ZrTi6Si4 (R-3m)

ZrTi6Si4 was built from ZrTi6Sn4 (R-3m) by replacing Sn by Si.

How was it computed?
The geometry is from r2SCAN (VASP, 450 eV cutoff) under symmetry constraints. Values from PBEsol (VASP) and the machine-learned potential PET-OMAD-S follow a separate relaxation.

Computing times, on virtual CPUs of a shared Intel Xeon server
Method | k-points | One run
r2SCAN (VASP) | 7×7×7 | not given
r2SCAN (GPAW) | 7×7×7 | 11 min on 8 CPUs
PBEsol (VASP) | 7×7×7 | not given
OFR2 (VASP) | 7×7×7 | not given
PET-OMAD-S | n/a | under 1 s on 1 CPU
One run is the wall time to compute the 11-atom cell from scratch, at fixed geometry with those k-points, plus any analysis of its bands, orbitals and charges, which differs between methods.

The density of states is a broadened average over interpolated bands, and can be 20% or more from the value at the Fermi level itself.

Where are the atoms?
The crystal is trigonal (R-3m). Its primitive cell in POSCAR format:
ZrTi6Si4
1.0
2.7081 -4.6905 0
5.4161 0 0
-2.7081 1.5635 6.9289
Ti Zr Si
6 1 4
Direct
0.6036 0.1048 0.312
0.3964 0.8952 0.688
0.6036 0.6036 0.312
0.3964 0.3964 0.688
0.1048 0.6036 0.312
0.8952 0.3964 0.688
0 0 0
0.1264 0.1264 0.3792
0.8736 0.8736 0.6208
0.3329 0.3329 0.9987
0.6671 0.6671 0.0013

What does the calculation predict?
Property | Method and value
Formation energy (eV/atom) | r2SCAN gives −0.659, PBEsol gives −0.702, PET-OMAD-S gives −0.736
Volume per atom (Å³) | r2SCAN gives 16.00, PBEsol gives 15.55, PET-OMAD-S gives 15.50
Bulk modulus (GPa) | PET-OMAD-S gives 132
Density of states within 0.4 eV of E_F (states/eV per atom) | r2SCAN gives 0.92, PBEsol gives 0.97

It has no band gap in r2SCAN, and the states at the Fermi level are mainly Ti d.

What is known of its stability?
At 0 K, PET-OMAD-S finds no imaginary vibration in a supercell of 44 atoms.